Hexagonal ScZr3In3 from first principles

The starting structure is a calculated one from the Alexandria database (agm003547043).

Method
r2SCAN: meta-GGA DFT (our DFT code), gave the structure
PBEsol: plane-wave DFT (our DFT code), relaxed for itself
PET-MAD-S 1.6: machine-learned potential, relaxed for itself

Computing times, on virtual CPUs of a shared AMD EPYC server
Method | k-points | One run
r2SCAN (our DFT code) | 4×4×6 | 69 s on 1 CPU
r2SCAN (VASP) | 4×4×6 | not given
PBEsol (our DFT code) | 4×4×6 | 36 s on 1 CPU
MS-PBEl (VASP) | 4×4×6 | not given
r2SCAN+rVV10 (our DFT code) | 4×4×6 | 38 s on 1 CPU
HISS (our DFT code) | 2×2×3 | 88 s on 1 CPU
HSE06 (our DFT code) | 2×2×3 | 74 s on 1 CPU
HSE06 (VASP) | 2×2×3 | not given
PET-MAD-S 1.6 | n/a | under 1 s on 1 CPU
One run is the wall time to compute the 14-atom cell from scratch, at fixed geometry with those k-points, plus any analysis of its bands, orbitals and charges, which differs between methods. Semilocal runs correct the energies, forces and stresses of HISS (our DFT code), HSE06 (our DFT code) and HSE06 (VASP) for a coarse k-mesh, and a single run's time leaves them out.

Structure
The crystal is hexagonal (P63/m). Its primitive cell in POSCAR format:
ScZr3In3
1.0
8.6187 0 0
-4.3093 7.464 0
0 0 4.9492
Sc Zr In
2 6 6
Direct
0.3333 0.6667 0.25
0.6667 0.3333 0.75
0.0102 0.2253 0.25
0.9898 0.7747 0.75
0.7849 0.0102 0.75
0.2151 0.9898 0.25
0.7747 0.7849 0.25
0.2253 0.2151 0.75
0.4612 0.3809 0.25
0.5388 0.6191 0.75
0.0803 0.4612 0.75
0.9197 0.5388 0.25
0.6191 0.0803 0.25
0.3809 0.9197 0.75

Stability
At 0 K, PBEsol finds no imaginary vibration at the zone centre.

Properties
Property | r2SCAN | PBEsol | PET-MAD-S 1.6
Formation energy (eV/atom) | −0.329 | −0.295 | −0.303
Volume per atom (Å³) | 22.74 | 21.99 | 22.81
Bulk modulus (GPa) | n/a | 89 | 70
Shear modulus (GPa) | n/a | 31 | 23
Debye temperature from elasticity (K) | n/a | 249 | 216
Highest TO phonon at Γ (cm⁻¹) | n/a | 200 | 189

It has no band gap in r2SCAN. It has none in HISS or HSE06 either.